Crystal record: Ag2PdSiO4 (I-4m2)

Ag2PdSiO4 was derived from Ag2PdSnO4 (I-4m2; itself made from LiNiO2 by substitution) by replacing Sn by Si.

We optimised the atoms and lattice with plane-wave PBEsol in Quantum ESPRESSO, keeping the symmetry. For comparison we relaxed it with the machine-learned potential SevenNet-l3i5.

Computing times, on virtual CPUs of a shared server
Method | k-points | One run
PBEsol (Quantum ESPRESSO) | 11×11×11 | 3.3 min on 8 CPUs
SevenNet-l3i5 | n/a | under 1 s on 1 CPU
One run is the wall time to compute the 8-atom cell from scratch, at fixed geometry with those k-points, plus any analysis of its bands, orbitals and charges, which differs between methods.

A machine-learned potential finds that this structure, once disturbed, distorts and gains at least 476 meV per atom. The density of states is a broadened average over interpolated bands, and can be 20% or more from the value at the Fermi level itself.

The crystal is tetragonal (I-4m2). Its primitive cell in JSON:
{"lattice_angstrom": [[-2.2387, 2.2387, 4.6578], [2.2387, -2.2387, 4.6578], [2.2387, 2.2387, -4.6578]], "species": ["O", "O", "O", "O", "Pd", "Ag", "Ag", "Si"], "fractional": [[0.8262, 0.8262, 0.0], [0.1738, 0.1738, 0.0], [0.5265, 0.0265, 0.5], [0.9735, 0.4735, 0.5], [0.75, 0.25, 0.5], [0.25, 0.75, 0.5], [0.5, 0.5, 0.0], [0.0, 0.0, 0.0]]}

Formation energy (eV/atom): PBEsol gives −0.645, SevenNet-l3i5 gives −0.632
Volume per atom (Å³): PBEsol gives 11.67, SevenNet-l3i5 gives 12.16
Density of states at E_F (states/eV per atom): PBEsol gives 0.32

It has no band gap in PBEsol, and the states at the Fermi level are mainly Pd d and O p.

At 0 K, SevenNet-l3i5 finds it unstable, with imaginary vibration at the zone centre (down to 532i cm⁻¹).